Computed properties of VPdAu6 (C2/m)

VPdAu6 was modelled from MnPdAu6 (C2/m) by replacing Mn by V.

Method
VASP relaxed the cell in r2SCAN, with PBE PAW potentials (V_sv, Pd, Au), a 500 eV cutoff, Gaussian smearing of 0.1 eV. A copy was also relaxed with PBEsol (VASP) and the machine-learned potential SevenNet-l3i5.

Computing times, on virtual CPUs of a shared AMD EPYC server
Method | k-points | One run
r2SCAN (VASP) | 11×11×6 | not given
PBEsol (VASP) | 11×11×6 | not given
SevenNet-l3i5 | n/a | under 1 s on 1 CPU
PBEsol+DMFT (w2dynamics) | 10×10×10 | 16 min on 16 CPUs
One run is the wall time to compute the 8-atom cell from scratch, at fixed geometry with those k-points, plus any analysis of its bands, orbitals and charges, which differs between methods. DMFT's k-points and times are for primitive cells, which can have fewer atoms, and one run covers its bands and all the iterations of its loop.

r2SCAN tends to overstate a metal's moments. The density of states is a broadened average over interpolated bands, and can be 20% or more from the value at the Fermi level itself. The spins were started parallel, and another order may lie lower.

Structure
The crystal is monoclinic, C2/m (No. 12), with a = 8.990 Å, b = 4.109 Å, c = 8.259 Å, β = 117.2°. Its sites are V 2a (0, 0, 0); Pd 2c (0, 0, 1/2); Au 4i (0.247, 0, 0.373), 4i (0.749, 0, 0.124), 4i (0.500, 0, 0.249).

Properties
Property | Method and value
Formation energy (eV/atom) | r2SCAN gives −0.086, PBEsol gives −0.030, SevenNet-l3i5 gives −0.033
Spin moment per atom (μB) | r2SCAN gives 0.36, PBEsol gives 0.30
Volume per atom (Å³) | r2SCAN gives 16.95, PBEsol gives 16.29, SevenNet-l3i5 gives 17.26
Bulk modulus (GPa) | SevenNet-l3i5 gives 140
Density of states at E_F (states/eV per atom) | r2SCAN gives 0.46, PBEsol gives 0.76

It has no band gap in r2SCAN, and the states at the Fermi level are mainly V d and Au d. Dynamical mean-field theory (PBEsol+DMFT in w2dynamics; U = 5.1 eV and J = 0.7 eV on Pd d; U = 4.9 eV and J = 0.64 eV on V d) describes the paramagnet at 600 K. Such results depend on U and J. The paramagnet is a bad metal, in which d electrons of V scatter too strongly to form quasiparticles, so it has no mass enhancement. It has unscreened d moments of up to 3.0 μB.

Stability
At 0 K, SevenNet-l3i5 finds no imaginary vibration in a supercell of 64 atoms.